Relaxed structures: Hf5Zr2N2

In Hf5Zr2N2, one N atom in 8 was replaced by B, C or O. All runs used one cell of 36 atoms, in which the atoms and the lattice relaxed.

B substituting for N in Hf5Zr2N2 (C2/m), 1 in 8, relaxed in r2SCAN:
36
Lattice="1.0163 4.4874 -7.1806 1.0163 -4.4874 -7.1806 -10.2707 0 0.0053" pbc="T T T"
Hf -1.025 0 -13.399
B -6.256 0 -13.274
Zr -4.142 0 -12.184
Hf -7.291 0 -11.237
Hf -5.121 -2.265 -10.165
Hf -0.039 0 -10.218
Hf -5.121 2.265 -10.165
Zr -8.138 -2.26 -9.304
Zr -3.004 0 -9.284
Zr -8.138 2.26 -9.304
N -6.117 -2.235 -8.171
Hf -1.072 -2.244 -8.151
Hf -6.177 0 -8.155
N -0.969 0 -8.202
N -6.117 2.235 -8.171
Hf -1.072 2.244 -8.151
Hf -4.11 -2.247 -7.179
Hf 1.015 0 -7.197
Hf -4.11 2.247 -7.179
Hf -7.171 -2.191 -6.218
N -2.109 -2.239 -6.191
N -7.238 0 -6.183
Hf -2.028 0 -6.223
Hf -7.171 2.191 -6.218
N -2.109 2.239 -6.191
Zr -0.115 -2.226 -5.059
Zr -0.115 2.226 -5.059
Zr -5.218 0 -5.037
Hf -3.092 -2.228 -4.191
Hf -8.238 0 -4.173
Hf -3.092 2.228 -4.191
Hf -1.038 0 -3.023
Zr -4.033 0 -2.123
Hf -7.19 0 -1.005
N -2.029 0 -1.022
Hf -0.042 0 -0.032

B substituting for N in Hf5Zr2N2 (C2/m), 1 in 8, relaxed in PBEsol:
36
Lattice="1.0037 4.4559 -7.0951 1.0037 -4.4559 -7.0951 -10.1612 0 0.0028" pbc="T T T"
Hf -1.016 0 -13.243
B -6.179 0 -13.109
Zr -4.078 0 -12.057
Hf -7.219 0 -11.09
Hf -5.079 -2.244 -10.056
Hf -0.05 0 -10.1
Hf -5.079 2.244 -10.056
Zr -8.074 -2.244 -9.177
Zr -2.997 0 -9.161
Zr -8.074 2.244 -9.177
N -6.07 -2.222 -8.087
Hf -1.066 -2.226 -8.057
Hf -6.118 0 -8.06
N -0.977 0 -8.11
N -6.07 2.222 -8.087
Hf -1.066 2.226 -8.057
Hf -4.07 -2.221 -7.097
Hf 1.006 0 -7.113
Hf -4.07 2.221 -7.097
Hf -7.089 -2.172 -6.147
N -2.073 -2.226 -6.108
N -7.148 0 -6.097
Hf -2.003 0 -6.149
Hf -7.089 2.172 -6.147
N -2.073 2.226 -6.108
Zr -0.091 -2.209 -5.011
Zr -5.141 0 -4.996
Zr -0.091 2.209 -5.011
Hf -3.049 -2.21 -4.134
Hf -8.145 0 -4.121
Hf -3.049 2.21 -4.134
Hf -1.038 0 -2.992
Zr -4.011 0 -2.088
Hf -7.108 0 -0.995
N -2.024 0 -1.015
Hf -0.041 0 -0.039

C substituting for N in Hf5Zr2N2 (C2/m), 1 in 8, relaxed in r2SCAN:
36
Lattice="1.0221 4.4591 -7.1886 1.0221 -4.4591 -7.1886 -10.2637 0 0.0146" pbc="T T T"
Hf -1.008 0 -13.411
C -6.236 0 -13.327
Zr -4.185 0 -12.221
Hf -7.218 0 -11.317
Hf -5.116 -2.252 -10.171
Hf -0.009 0 -10.213
Hf -5.116 2.252 -10.171
Zr -8.125 -2.228 -9.312
Zr -2.998 0 -9.302
Zr -8.125 2.228 -9.312
N -6.112 -2.226 -8.177
Hf -1.06 -2.228 -8.155
Hf -6.181 0 -8.152
N -0.972 0 -8.202
N -6.112 2.226 -8.177
Hf -1.06 2.228 -8.155
Hf -4.104 -2.224 -7.184
Hf 1.021 0 -7.195
Hf -4.104 2.224 -7.184
Hf -7.158 -2.215 -6.213
N -2.107 -2.23 -6.189
N -7.235 0 -6.18
Hf -2.025 0 -6.224
Hf -7.158 2.215 -6.213
N -2.107 2.23 -6.189
Zr -0.11 -2.208 -5.057
Zr -5.214 0 -5.05
Zr -0.11 2.208 -5.057
Hf -3.088 -2.218 -4.185
Hf -8.22 0 -4.173
Hf -3.088 2.218 -4.185
Hf -1.023 0 -3.009
Zr -4.02 0 -2.12
Hf -7.211 0 -0.957
N -2.008 0 -1.005
Hf -0.009 0 -0.008

C substituting for N in Hf5Zr2N2 (C2/m), 1 in 8, relaxed in PBEsol:
36
Lattice="1.0098 4.4296 -7.1009 1.0098 -4.4296 -7.1009 -10.1547 0 0.0124" pbc="T T T"
C -6.153 0 -13.161
Hf -0.997 0 -13.248
Zr -4.121 0 -12.09
Hf -7.14 0 -11.177
Hf -5.072 -2.232 -10.056
Hf -0.02 0 -10.091
Hf -5.072 2.232 -10.056
Zr -8.065 -2.212 -9.183
Zr -2.99 0 -9.176
Zr -8.065 2.212 -9.183
N -6.065 -2.212 -8.09
Hf -1.055 -2.213 -8.056
Hf -6.123 0 -8.052
N -0.981 0 -8.109
N -6.065 2.212 -8.09
Hf -1.055 2.213 -8.056
Hf -4.064 -2.207 -7.098
Hf 1.011 0 -7.108
Hf -4.064 2.207 -7.098
Hf -7.079 -2.199 -6.139
N -2.07 -2.215 -6.104
N -7.143 0 -6.093
Hf -2.002 0 -6.15
Hf -7.079 2.199 -6.139
N -2.07 2.215 -6.104
Zr -0.084 -2.192 -5.011
Zr -5.138 0 -5.004
Zr -0.084 2.192 -5.011
Hf -3.046 -2.203 -4.127
Hf -8.124 0 -4.118
Hf -3.046 2.203 -4.127
Hf -1.022 0 -2.977
Zr -3.999 0 -2.08
N -2.003 0 -1
Hf -7.136 0 -0.95
Hf -0.007 0 -0.009

O substituting for N in Hf5Zr2N2 (C2/m), 1 in 8, relaxed in r2SCAN:
36
Lattice="1.0148 4.4284 -7.1736 1.0148 -4.4284 -7.1736 -10.2871 0 0.0008" pbc="T T T"
O -6.22 0 -13.362
Hf -1.025 0 -13.383
Zr -4.192 0 -12.23
Hf -7.236 0 -11.344
Hf -5.173 -2.193 -10.181
Hf -0.011 0 -10.158
Hf -5.173 2.193 -10.181
Zr -8.175 -2.227 -9.273
Zr -3.027 0 -9.288
Zr -8.175 2.227 -9.273
N -6.144 -2.216 -8.172
N -0.999 0 -8.168
N -6.144 2.216 -8.172
Hf -1.081 -2.216 -8.134
Hf -6.226 0 -8.135
Hf -1.081 2.216 -8.134
Hf -4.132 -2.221 -7.172
Hf 1.014 0 -7.168
Hf -4.132 2.221 -7.172
Hf -7.185 -2.195 -6.209
N -2.111 -2.212 -6.164
N -7.256 0 -6.166
Hf -2.037 0 -6.209
Hf -7.185 2.195 -6.209
N -2.111 2.212 -6.164
Zr -0.066 -2.239 -5.064
Zr -5.231 0 -5.051
Zr -0.066 2.239 -5.064
Hf -3.098 -2.225 -4.175
Hf -8.245 0 -4.166
Hf -3.098 2.225 -4.175
Hf -1.035 0 -2.999
Zr -4.056 0 -2.115
Hf -7.209 0 -1.011
N -2.024 0 -1.009
Hf -0.02 0 -0.013

O substituting for N in Hf5Zr2N2 (C2/m), 1 in 8, relaxed in PBEsol:
36
Lattice="1.0029 4.4028 -7.087 1.0029 -4.4028 -7.087 -10.1713 0 0.0002" pbc="T T T"
O -6.146 0 -13.187
Hf -1.01 0 -13.22
Zr -4.128 0 -12.093
Hf -7.151 0 -11.195
Hf -5.119 -2.186 -10.064
Hf -5.119 2.186 -10.064
Hf -0.017 0 -10.047
Zr -8.1 -2.215 -9.152
Zr -3.012 0 -9.162
Zr -8.1 2.215 -9.152
N -6.087 -2.202 -8.085
N -1.001 0 -8.082
N -6.087 2.202 -8.085
Hf -1.073 -2.202 -8.037
Hf -6.159 0 -8.041
Hf -1.073 2.202 -8.037
Hf -4.085 -2.206 -7.084
Hf 1.002 0 -7.083
Hf -4.085 2.206 -7.084
Hf -7.097 -2.184 -6.134
N -2.075 -2.2 -6.081
N -7.161 0 -6.085
Hf -2.009 0 -6.131
Hf -7.097 2.184 -6.134
N -2.075 2.2 -6.081
Zr -0.051 -2.222 -5.015
Zr -5.15 0 -5.007
Zr -0.051 2.222 -5.015
Hf -3.059 -2.21 -4.117
Hf -8.148 0 -4.112
Hf -3.059 2.21 -4.117
Hf -1.03 0 -2.971
Zr -4.026 0 -2.077
Hf -7.133 0 -0.992
N -2.014 0 -1.005
Hf -0.021 0 -0.014
